Relaxed structures: Ca2NbNi3As4

In Ca2NbNi3As4, one Ca atom in 6 was replaced by Sc or La. All runs used one cell of 30 atoms, in which the atoms and the lattice relaxed.

Ca2NbNi3As4 (C222), relaxed in r2SCAN:
{"group": "C222", "cell": {"a": 5.834, "b": 5.846, "c": 10.107}, "sites": [["As", "2c", 0, 0.5, 0.5], ["As", "2d", 0, 0, 0.5], ["As", "4k", 0.25, 0.25, 0.1489], ["Ca", "4k", 0.25, 0.25, 0.7291], ["Nb", "2a", 0, 0, 0], ["Ni", "2b", 0, 0.5, 0], ["Ni", "4k", 0.25, 0.25, 0.3846]]}

Ca2NbNi3As4 (C222), relaxed in PBEsol:
{"group": "C222", "cell": {"a": 5.777, "b": 5.789, "c": 10.085}, "sites": [["As", "2c", 0, 0.5, 0.5], ["As", "2d", 0, 0, 0.5], ["As", "4k", 0.25, 0.25, 0.1491], ["Ca", "4k", 0.25, 0.25, 0.7308], ["Nb", "2a", 0, 0, 0], ["Ni", "2b", 0, 0.5, 0], ["Ni", "4k", 0.25, 0.25, 0.3823]]}

Sc substituting for Ca in Ca2NbNi3As4 (C222), 1 in 6, relaxed in r2SCAN:
30
Lattice="4.1407 -4.0977 0 4.1454 8.2003 0 0 0 10.0418" pbc="T T T"
Nb 4.142 0.002 0.002
Ni 6.203 2.066 0.033
Nb 4.145 4.157 0.034
Ni 6.227 6.138 0.033
Nb 4.144 8.145 0.034
As 2.072 -0.031 1.498
As 6.213 0.034 1.498
As 6.215 4.102 1.514
Ca 4.154 -2.046 2.706
Ca 4.13 2.049 2.706
Sc 4.145 6.151 2.854
Ni 2.04 -0.038 3.836
Ni 2.104 4.139 3.836
Ni 6.215 4.102 3.829
As 4.142 0.002 4.992
As 2.072 2.05 5
As 6.218 2.062 5.02
As 4.151 4.113 4.99
As 8.279 4.091 4.99
As 6.212 6.142 5.02
Ni 4.145 6.151 6.148
Ni 4.145 -2.053 6.17
Ni 4.14 2.056 6.17
Ca 2.08 0.008 7.321
Ca 6.205 -0.004 7.321
Ca 6.215 4.102 7.334
As 4.145 6.151 8.509
As 4.141 -2.076 8.558
As 4.143 2.079 8.558
Ni 2.072 2.05 10.028

Sc substituting for Ca in Ca2NbNi3As4 (C222), 1 in 6, relaxed in PBEsol:
30
Lattice="4.0994 -4.0522 0 4.109 8.1143 0 0 0 10.0325" pbc="T T T"
Nb 4.103 0.003 0.003
Ni 6.144 2.047 0.028
Nb 4.107 4.109 0.034
Ni 6.17 6.074 0.028
Nb 4.108 8.064 0.034
As 2.052 -0.032 1.499
As 6.153 0.039 1.499
As 6.157 4.06 1.513
Ca 4.113 -2.025 2.689
Ca 4.093 2.032 2.689
Sc 4.107 6.087 2.803
Ni 2.022 -0.036 3.814
Ni 2.084 4.095 3.814
Ni 6.157 4.06 3.808
As 4.103 0.003 4.986
As 2.053 2.029 4.997
As 6.159 2.042 5.019
As 4.112 4.07 4.985
As 6.156 6.078 5.019
As 4.103 8.103 4.985
Ni 4.106 -2.029 6.19
Ni 4.099 2.035 6.19
Ni 4.107 6.087 6.17
Ca 2.061 0.007 7.332
Ca 6.144 0 7.332
Ca 6.157 4.06 7.344
As 4.101 -2.051 8.547
As 4.104 2.058 8.547
As 4.107 6.087 8.504
Ni 2.053 2.029 10.024

Sc substituting for Ca in Ca2NbNi3As4 (C222), 1 in 6, relaxed in HSE06:
30
Lattice="4.1148 -4.0692 0 4.1306 8.1545 0 0 0 10.1001" pbc="T T T"
Ni 2.073 -2.049 0.024
Nb 4.12 0.005 0.004
Ni 6.167 2.06 0.024
Nb 4.126 4.132 0.037
Nb 4.13 8.102 0.037
As 2.06 -0.036 1.491
As 6.18 0.047 1.491
As 6.185 4.083 1.506
Ca 4.135 -2.03 2.715
Ca 4.105 2.041 2.715
Sc 4.128 6.117 2.849
Ni 2.021 -0.048 3.838
Ni 2.105 4.128 3.838
Ni 6.185 4.083 3.825
As 4.12 0.005 5.021
As 2.063 2.04 5.028
As 4.135 4.098 5.017
As 4.121 8.136 5.017
As 6.189 2.059 5.052
As 6.182 6.106 5.052
Ni 4.121 -2.041 6.222
Ni 4.119 2.051 6.222
Ni 4.128 6.117 6.206
Ca 2.07 0.01 7.375
Ca 6.17 0.001 7.375
Ca 6.185 4.083 7.393
As 4.119 -2.059 8.629
As 4.121 2.07 8.629
As 4.128 6.117 8.584
Ni 2.063 2.04 10.084

La substituting for Ca in Ca2NbNi3As4 (C222), 1 in 6, relaxed in r2SCAN:
30
Lattice="4.1569 -4.1461 0 4.1621 8.2974 0 0 0 10.0872" pbc="T T T"
Ni 6.239 2.08 0.012
Ni 6.241 6.221 0.012
As 2.095 0.012 1.491
As 6.222 -0.009 1.491
As 6.24 4.15 1.472
Ca 4.162 -2.065 2.736
Ca 4.155 2.069 2.736
La 4.161 6.223 2.744
Ni 2.084 0.004 3.887
Ni 6.234 0 3.887
Ni 6.24 4.15 3.885
As 4.159 0.002 5.047
As 2.08 2.075 5.048
As 4.159 -4.127 5.057
As 2.097 -2.073 5.072
As 6.221 2.076 5.072
As 4.159 4.131 5.057
Ni 4.166 -2.07 6.202
Ni 4.152 2.073 6.202
Ni 4.161 6.223 6.18
Ca 2.085 0.006 7.351
Ca 6.232 -0.003 7.351
Ca 6.24 4.15 7.359
As 4.162 -2.068 8.585
As 4.156 2.071 8.585
As 4.161 6.223 8.574
Nb 0.015 0.001 10.072
Nb 4.159 0.002 10.078
Ni 2.08 2.075 10.08
Nb 4.145 4.149 10.072

La substituting for Ca in Ca2NbNi3As4 (C222), 1 in 6, relaxed in PBEsol:
30
Lattice="4.1148 -4.1002 0 4.1235 8.2092 0 0 0 10.0623" pbc="T T T"
Ni 6.178 2.059 0.015
Ni 6.181 6.156 0.015
As 2.073 0.011 1.49
As 6.163 -0.005 1.49
As 6.179 4.108 1.473
Ca 4.119 -2.042 2.711
Ca 4.117 2.048 2.711
La 4.122 6.158 2.722
Ni 6.179 4.108 3.85
Ni 2.059 0.006 3.854
Ni 2.062 4.1 3.854
As 4.114 -4.083 5.042
As 4.118 0.003 5.029
As 2.06 2.053 5.04
As 4.121 4.088 5.042
As 2.07 -2.048 5.056
As 6.165 2.054 5.056
Ni 4.119 -2.045 6.209
Ni 4.116 2.051 6.209
Ni 4.122 6.158 6.188
Ca 2.064 0.007 7.35
Ca 6.171 -0.001 7.35
Ca 6.179 4.108 7.36
As 4.118 -2.045 8.561
As 4.117 2.051 8.561
As 4.122 6.158 8.552
Nb 0.014 0.001 10.05
Nb 4.118 0.003 10.055
Ni 2.06 2.053 10.053
Nb 4.107 4.105 10.05

La substituting for Ca in Ca2NbNi3As4 (C222), 1 in 6, relaxed in HSE06:
30
Lattice="4.1323 -4.1218 0 4.1473 8.2587 0 0 0 10.1315" pbc="T T T"
Ni 6.213 2.077 0.011
Ni 6.209 6.192 0.011
As 2.08 0.006 1.476
As 6.194 0.004 1.476
As 6.211 4.134 1.466
Ca 4.14 -2.052 2.737
Ca 4.135 2.062 2.737
La 4.145 6.195 2.762
Ni 2.072 0.008 3.888
Ni 6.202 0.002 3.888
Ni 6.211 4.134 3.885
As 4.133 -4.103 5.077
As 2.084 -2.06 5.092
As 4.137 0.005 5.07
As 2.071 2.066 5.072
As 6.191 2.07 5.092
As 4.142 4.113 5.077
Ni 4.141 -2.056 6.242
Ni 4.133 2.066 6.242
Ni 4.145 6.195 6.213
Ca 2.072 0.009 7.394
Ca 2.07 4.123 7.394
Ca 6.211 4.134 7.401
As 4.136 -2.054 8.646
As 4.138 2.064 8.646
As 4.145 6.195 8.631
Nb 0.01 0 10.117
Nb 4.137 0.005 10.124
Ni 2.071 2.066 10.121
Nb 4.133 4.132 10.117

La substituting for Ca in Ca2NbNi3As4 (C222), 1 in 6, relaxed in HSEsol:
30
Lattice="4.0949 -4.0803 0 4.1092 8.175 0 0 0 10.0396" pbc="T T T"
Ni 6.156 2.055 0.011
Ni 6.152 6.13 0.011
As 2.062 0.009 1.471
As 6.137 0 1.471
As 6.154 4.092 1.459
Ca 4.101 -2.032 2.712
Ca 4.098 2.041 2.712
La 4.107 6.132 2.732
Ni 6.154 4.092 3.848
Ni 2.052 0.01 3.852
Ni 2.052 4.08 3.852
As 4.094 -4.06 5.031
As 2.064 -2.038 5.046
As 4.1 0.005 5.02
As 2.052 2.045 5.031
As 6.136 2.047 5.046
As 4.105 4.07 5.031
Ni 4.102 -2.033 6.187
Ni 4.097 2.043 6.187
Ni 4.107 6.132 6.16
Ca 2.053 0.008 7.328
Ca 6.146 0.001 7.328
Ca 6.154 4.092 7.335
As 4.107 6.132 8.545
As 4.098 -2.032 8.557
As 4.101 2.042 8.557
Nb 0.01 0.001 10.025
Nb 4.1 0.005 10.033
Ni 2.052 2.045 10.029
Nb 4.094 4.089 10.025
